Relaxed structures: Ga2Al2SiO8

Films of Ga2Al2SiO8 with (001) faces were cut to different thicknesses. Each has the bulk's composition, and bare surfaces. Indices refer to the conventional cell of the ordered crystal (C2/m). The in-plane lattice was held at the bulk's, and all atoms relaxed.

The (001) surface of Ga2Al2SiO8 (C2/m), 7.5 Å film, relaxed in PBEsol:
13
Lattice="2.9152 0 0 -1.4576 6.0691 0 0 0 19.8746" pbc="T T F"
O 1.458 5.397 6.557
O 0 2.757 7.242
Al 1.458 3.862 7.392
Ga 0 0.794 7.616
O 1.458 0.648 8.777
O 1.458 4.542 9.094
Si 0 5.348 9.937
O 0 0.084 10.781
O 0 3.979 11.098
Ga 1.458 3.832 12.259
Al 0 0.765 12.483
O 1.458 1.87 12.633
O 1.458 5.299 13.318

The (001) surface of Ga2Al2SiO8 (C2/m), 14.9 Å film, relaxed in PBEsol:
26
Lattice="2.9152 0 0 -1.4576 6.0691 0 0 0 27.3382" pbc="T T F"
O 1.458 5.402 6.553
O 0 2.799 7.256
Al 1.458 3.898 7.436
Ga 0 0.835 7.554
O 1.458 0.682 8.692
O 1.458 4.57 9.159
Si 0 5.468 9.94
O 0 0.304 10.645
O 0 4.451 11.352
Al 0 1.247 12.118
O 1.458 2.193 12.229
Ga 1.458 4.135 12.547
O 1.458 6.058 13.4
O 0 3.916 13.938
Ga 0 5.839 14.791
O 1.458 1.713 15.109
Al 0 2.659 15.22
O 1.458 5.523 15.986
O 0 3.601 16.693
Si 1.458 4.507 17.398
O 0 5.405 18.179
O 1.458 3.224 18.646
Ga 0 3.071 19.784
Al 1.458 0.008 19.902
O 0 1.106 20.082
O 0 4.573 20.785

The (001) surface of Ga2Al2SiO8 (C2/m), 22.4 Å film, relaxed in PBEsol:
39
Lattice="2.9152 0 0 -1.4576 6.0691 0 0 0 34.8018" pbc="T T F"
O 1.458 5.388 6.551
O 0 2.789 7.257
Al 1.458 3.887 7.439
Ga 0 0.823 7.548
O 1.458 0.671 8.684
O 1.458 4.561 9.163
Si 0 5.465 9.94
O 0 0.309 10.633
O 0 4.465 11.362
Al 0 1.27 12.093
O 1.458 2.208 12.213
Ga 1.458 4.139 12.558
O 0 0.023 13.381
O 0 3.926 13.946
Ga 0 5.888 14.749
O 1.458 1.755 15.156
Al 0 2.716 15.283
O 1.458 5.477 15.896
O 0 3.611 16.808
Si 1.458 4.627 17.401
O 0 5.643 17.994
O 1.458 3.777 18.906
Al 1.458 0.469 19.519
O 0 1.429 19.646
Ga 0 3.366 20.052
O 0 5.327 20.856
O 1.458 3.162 21.421
Ga 1.458 5.115 22.243
O 0 0.976 22.589
Al 1.458 1.915 22.708
O 0 4.789 23.439
O 1.458 2.875 24.169
Si 0 3.788 24.862
O 1.458 4.693 25.639
O 0 2.513 26.118
Ga 1.458 2.361 27.254
Al 1.458 5.367 27.363
O 1.458 0.396 27.545
O 1.458 3.866 28.25
